Relaxed structures: Mg3BN3

Hydrostatic pressure was applied to Mg3BN3. The atoms and the lattice relaxed at each pressure.

Mg3BN3 (P63/mmc), relaxed in SOGGA (VASP):
{"group": "P6_3/mmc", "cell": {"a": 3.53, "c": 16.022}, "sites": [["B", "2a", 0, 0, 0], ["Mg", "2b", 0, 0, 0.25], ["Mg", "4f", "1/3", "2/3", 0.1227], ["N", "2c", "1/3", "2/3", 0.25], ["N", "4e", 0, 0, 0.0841]]}

Mg3BN3 (P63/mmc), at 4 GPa, relaxed in HSE06 (VASP):
{"group": "P6_3/mmc", "cell": {"a": 3.486, "c": 15.877}, "sites": [["B", "2a", 0, 0, 0], ["Mg", "2b", 0, 0, 0.25], ["Mg", "4f", "1/3", "2/3", 0.123], ["N", "2c", "1/3", "2/3", 0.25], ["N", "4e", 0, 0, 0.0839]]}

Mg3BN3 (P63/mmc), at 4 GPa, relaxed in PBEsol (VASP):
{"group": "P6_3/mmc", "cell": {"a": 3.489, "c": 15.88}, "sites": [["B", "2a", 0, 0, 0], ["Mg", "2b", 0, 0, 0.25], ["Mg", "4f", "1/3", "2/3", 0.1227], ["N", "2c", "1/3", "2/3", 0.25], ["N", "4e", 0, 0, 0.0845]]}

Mg3BN3 (P63/mmc), at 4 GPa, relaxed in r2SCAN (VASP):
{"group": "P6_3/mmc", "cell": {"a": 3.485, "c": 15.858}, "sites": [["B", "2a", 0, 0, 0], ["Mg", "2b", 0, 0, 0.25], ["Mg", "4f", "1/3", "2/3", 0.1228], ["N", "2c", "1/3", "2/3", 0.25], ["N", "4e", 0, 0, 0.0841]]}

Mg3BN3 (P63/mmc), at 4 GPa, relaxed in SOGGA (VASP):
{"group": "P6_3/mmc", "cell": {"a": 3.486, "c": 15.861}, "sites": [["B", "2a", 0, 0, 0], ["Mg", "2b", 0, 0, 0.25], ["Mg", "4f", "1/3", "2/3", 0.1226], ["N", "2c", "1/3", "2/3", 0.25], ["N", "4e", 0, 0, 0.0847]]}

Mg3BN3 (P63/mmc), at 8 GPa, relaxed in HSE06 (VASP):
{"group": "P6_3/mmc", "cell": {"a": 3.449, "c": 15.744}, "sites": [["B", "2a", 0, 0, 0], ["Mg", "2b", 0, 0, 0.25], ["Mg", "4f", "1/3", "2/3", 0.123], ["N", "2c", "1/3", "2/3", 0.25], ["N", "4e", 0, 0, 0.0843]]}

Mg3BN3 (P63/mmc), at 8 GPa, relaxed in PBEsol (VASP):
{"group": "P6_3/mmc", "cell": {"a": 3.451, "c": 15.736}, "sites": [["B", "2a", 0, 0, 0], ["Mg", "2b", 0, 0, 0.25], ["Mg", "4f", "1/3", "2/3", 0.1227], ["N", "2c", "1/3", "2/3", 0.25], ["N", "4e", 0, 0, 0.085]]}

Mg3BN3 (P63/mmc), at 8 GPa, relaxed in r2SCAN (VASP):
{"group": "P6_3/mmc", "cell": {"a": 3.449, "c": 15.722}, "sites": [["B", "2a", 0, 0, 0], ["Mg", "2b", 0, 0, 0.25], ["Mg", "4f", "1/3", "2/3", 0.1228], ["N", "2c", "1/3", "2/3", 0.25], ["N", "4e", 0, 0, 0.0846]]}

Mg3BN3 (P63/mmc), at 8 GPa, relaxed in SOGGA (VASP):
{"group": "P6_3/mmc", "cell": {"a": 3.448, "c": 15.718}, "sites": [["B", "2a", 0, 0, 0], ["Mg", "2b", 0, 0, 0.25], ["Mg", "4f", "1/3", "2/3", 0.1226], ["N", "2c", "1/3", "2/3", 0.25], ["N", "4e", 0, 0, 0.0852]]}

Mg3BN3 (P63/mmc), at 12 GPa, relaxed in HSE06 (VASP):
{"group": "P6_3/mmc", "cell": {"a": 3.417, "c": 15.622}, "sites": [["B", "2a", 0, 0, 0], ["Mg", "2b", 0, 0, 0.25], ["Mg", "4f", "1/3", "2/3", 0.123], ["N", "2c", "1/3", "2/3", 0.25], ["N", "4e", 0, 0, 0.0847]]}

Mg3BN3 (P63/mmc), at 12 GPa, relaxed in PBEsol (VASP):
{"group": "P6_3/mmc", "cell": {"a": 3.418, "c": 15.605}, "sites": [["B", "2a", 0, 0, 0], ["Mg", "2b", 0, 0, 0.25], ["Mg", "4f", "1/3", "2/3", 0.1227], ["N", "2c", "1/3", "2/3", 0.25], ["N", "4e", 0, 0, 0.0854]]}

Mg3BN3 (P63/mmc), at 12 GPa, relaxed in r2SCAN (VASP):
{"group": "P6_3/mmc", "cell": {"a": 3.416, "c": 15.597}, "sites": [["B", "2a", 0, 0, 0], ["Mg", "2b", 0, 0, 0.25], ["Mg", "4f", "1/3", "2/3", 0.1228], ["N", "2c", "1/3", "2/3", 0.25], ["N", "4e", 0, 0, 0.085]]}

Mg3BN3 (P63/mmc), at 12 GPa, relaxed in SOGGA (VASP):
{"group": "P6_3/mmc", "cell": {"a": 3.415, "c": 15.586}, "sites": [["B", "2a", 0, 0, 0], ["Mg", "2b", 0, 0, 0.25], ["Mg", "4f", "1/3", "2/3", 0.1226], ["N", "2c", "1/3", "2/3", 0.25], ["N", "4e", 0, 0, 0.0856]]}
